Relaxed structures: AlB5N3P3

In AlB5N3P3, every Al atom was replaced by Ga or In. Each began in the structure of AlB5N3P3, and the atoms and the lattice relaxed within its symmetry.

AlB5N3P3 (Amm2), unstable to distortion according to a learned potential, relaxed in r2SCAN+D3(BJ):
{"group": "Amm2", "cell": {"a": 6.292, "b": 2.553, "c": 21.805}, "sites": [["Al", "2b", 0.5, 0, 0.9593], ["B", "2a", 0, 0, 0.3161], ["B", "2a", 0, 0, 0.7182], ["B", "2a", 0, 0, 0.9146], ["B", "2b", 0.5, 0, 0.3418], ["B", "2b", 0.5, 0, 0.6933], ["N", "2a", 0, 0, 0.3837], ["N", "2a", 0, 0, 0.7841], ["N", "2b", 0.5, 0, 0.8708], ["P", "2a", 0, 0, 0.1553], ["P", "2b", 0.5, 0, 0.2538], ["P", "2b", 0.5, 0, 0.609]]}

AlB5N3P3 (Amm2), unstable to distortion according to a learned potential, relaxed in rVV10:
{"group": "Amm2", "cell": {"a": 6.511, "b": 2.573, "c": 22.004}, "sites": [["Al", "2b", 0.5, 0, 0.9608], ["B", "2a", 0, 0, 0.3145], ["B", "2a", 0, 0, 0.7168], ["B", "2a", 0, 0, 0.9131], ["B", "2b", 0.5, 0, 0.3431], ["B", "2b", 0.5, 0, 0.6951], ["N", "2a", 0, 0, 0.3819], ["N", "2a", 0, 0, 0.7825], ["N", "2b", 0.5, 0, 0.872], ["P", "2a", 0, 0, 0.1541], ["P", "2b", 0.5, 0, 0.2552], ["P", "2b", 0.5, 0, 0.611]]}

GaB5N3P3 (Amm2), unstable to distortion according to a learned potential, relaxed in r2SCAN+D3(BJ):
{"group": "Amm2", "cell": {"a": 6.298, "b": 2.543, "c": 22.158}, "sites": [["B", "2a", 0, 0, 0.3163], ["B", "2a", 0, 0, 0.7199], ["B", "2a", 0, 0, 0.9132], ["B", "2b", 0.5, 0, 0.3403], ["B", "2b", 0.5, 0, 0.6936], ["Ga", "2b", 0.5, 0, 0.959], ["N", "2a", 0, 0, 0.3829], ["N", "2a", 0, 0, 0.7848], ["N", "2b", 0.5, 0, 0.8683], ["P", "2a", 0, 0, 0.1579], ["P", "2b", 0.5, 0, 0.2533], ["P", "2b", 0.5, 0, 0.6106]]}

GaB5N3P3 (Amm2), unstable to distortion according to a learned potential, relaxed in rVV10:
{"group": "Amm2", "cell": {"a": 6.458, "b": 2.572, "c": 22.254}, "sites": [["B", "2a", 0, 0, 0.0863], ["B", "2a", 0, 0, 0.28], ["B", "2a", 0, 0, 0.6833], ["B", "2b", 0.5, 0, 0.3071], ["B", "2b", 0.5, 0, 0.66], ["Ga", "2b", 0.5, 0, 0.0393], ["N", "2a", 0, 0, 0.2149], ["N", "2a", 0, 0, 0.6165], ["N", "2b", 0.5, 0, 0.1325], ["P", "2a", 0, 0, 0.842], ["P", "2b", 0.5, 0, 0.3904], ["P", "2b", 0.5, 0, 0.7476]]}

InB5N3P3 (Amm2), unstable to distortion according to a learned potential, relaxed in r2SCAN+D3(BJ):
{"group": "Amm2", "cell": {"a": 6.27, "b": 2.576, "c": 22.764}, "sites": [["B", "2a", 0, 0, 0.3157], ["B", "2a", 0, 0, 0.7221], ["B", "2a", 0, 0, 0.9094], ["B", "2b", 0.5, 0, 0.3378], ["B", "2b", 0.5, 0, 0.6945], ["In", "2b", 0.5, 0, 0.9631], ["N", "2a", 0, 0, 0.3805], ["N", "2a", 0, 0, 0.7853], ["N", "2b", 0.5, 0, 0.8637], ["P", "2a", 0, 0, 0.162], ["P", "2b", 0.5, 0, 0.2522], ["P", "2b", 0.5, 0, 0.6137]]}

InB5N3P3 (Amm2), unstable to distortion according to a learned potential, relaxed in rVV10:
{"group": "Amm2", "cell": {"a": 6.425, "b": 2.603, "c": 22.882}, "sites": [["B", "2a", 0, 0, 0.0906], ["B", "2a", 0, 0, 0.2781], ["B", "2a", 0, 0, 0.6843], ["B", "2b", 0.5, 0, 0.3057], ["B", "2b", 0.5, 0, 0.6622], ["In", "2b", 0.5, 0, 0.0354], ["N", "2a", 0, 0, 0.2148], ["N", "2a", 0, 0, 0.6193], ["N", "2b", 0.5, 0, 0.1366], ["P", "2a", 0, 0, 0.8382], ["P", "2b", 0.5, 0, 0.3866], ["P", "2b", 0.5, 0, 0.7481]]}
